Tetragonal Mg2ZnY2Mn from first principles

Mg2ZnY2Mn was derived from Mg3Y2Sc (P4/mmm) by replacing Sc by Mn, then replacing 33.3% of the Mg by Zn in an ordered pattern.

Method
We optimised the atoms and lattice with plane-wave PBEsol, keeping the symmetry. For comparison we relaxed it with the hybrid HSE06 and the machine-learned potential PET-OMat-S.

Computing times, on virtual CPUs of a shared AMD EPYC server
Method | k-points | One run
PBEsol | 7×7×7 | 3.2 min on 1 CPU
HSE06 | 7×7×7 | 2.5 min on 16 CPUs
PET-OMat-S | n/a | under 1 s on 1 CPU
PBEsol+DMFT (w2dynamics) | 8×8×8 | not given
One run is the wall time to compute the 12-atom cell from scratch, at fixed geometry with those k-points, plus any analysis of its bands, orbitals and charges, which differs between methods. DMFT's k-points and times are for primitive cells, which can have fewer atoms, and one run covers its bands and all the iterations of its loop.

The formation energy's elemental references include antiferromagnetic fcc Mn. HSE06 tends to make a metal's bands too wide and its moments too large, so a GGA is often nearer to measurement. The density of states is a broadened average over interpolated bands, and can be 20% or more from the value at the Fermi level itself. Bulk Mg2ZnY2Mn was computed with parallel spins. At its relaxed geometry under PBEsol, the lower of two antiparallel starts ends within 15 meV per magnetic atom, so the true order is left open.

Properties
Formation energy (eV/atom): PBEsol gives 0.057, HSE06 gives −0.109, PET-OMat-S gives 0.002
Spin moment per atom (μB): PBEsol gives 0.56, HSE06 gives 0.67
Volume per atom (Å³): PBEsol gives 21.62, HSE06 gives 23.48, PET-OMat-S gives 22.44
Density of states within 0.4 eV of E_F (states/eV per atom): PBEsol gives 0.89, HSE06 gives 0.49

It has no band gap in PBEsol. It has none in HSE06 either. Dynamical mean-field theory (PBEsol+DMFT in w2dynamics; U = 6 eV and J = 0.76 eV on Mn d) describes the paramagnet at 600 K. Such results depend on U and J. The paramagnet is a metal whose carriers scatter strongly off the large moments of Mn, so no mass enhancement is given. It has unscreened d moments of up to 3.5 μB.

Stability
At 0 K, PBEsol finds it unstable, with imaginary vibration at the zone centre (down to 43i cm⁻¹). In PBEsol it is unstable against its elements.

Structure
The crystal is tetragonal (I4mm). Its primitive cell in extended XYZ format, in Å:
12
Lattice="-3.4524 3.4524 0 -3.4524 -3.4524 0 3.4524 0 10.8835" pbc="T T T"
Zn -1.726 -1.726 5.529
Zn -1.726 1.726 9.408
Mg -1.726 1.726 5.511
Mg -1.726 -1.726 1.348
Mg -1.726 1.726 1.437
Mg -1.726 -1.726 9.43
Mn -3.452 0 10.709
Mn 0 0 10.709
Y 0 0 3.614
Y -3.452 0 3.614
Y 0 0 7.438
Y -3.452 0 7.438